Relaxed structures: YSe

One point defect at a time was put into YSe: Y vacancy; Se interstitial; H interstitial. The perfect cell has 32 atoms. Its lattice was held, and the atoms relaxed.

A neutral Se interstitial in YSe (Fm-3m), 32-atom cell, relaxed in r2SCAN (VASP):
{"group": "I-43m", "cell": {"a": 11.518}, "sites": [["Se", "2a", 0, 0, 0], ["Se", "8c", 0.1476, 0.1476, 0.8524], ["Se", "24g", 0.1227, 0.1227, 0.3705], ["Y", "8c", 0.131, 0.131, 0.131], ["Y", "24g", 0.1133, 0.3738, 0.3738]]}

A neutral Se interstitial in YSe (Fm-3m), 32-atom cell, relaxed in PBEsol (Quantum ESPRESSO):
{"group": "I-43m", "cell": {"a": 11.374}, "sites": [["Se", "2a", 0, 0, 0], ["Se", "8c", 0.1452, 0.1452, 0.8548], ["Se", "24g", 0.1233, 0.1233, 0.3718], ["Y", "8c", 0.1317, 0.1317, 0.1317], ["Y", "24g", 0.115, 0.3741, 0.3741]]}
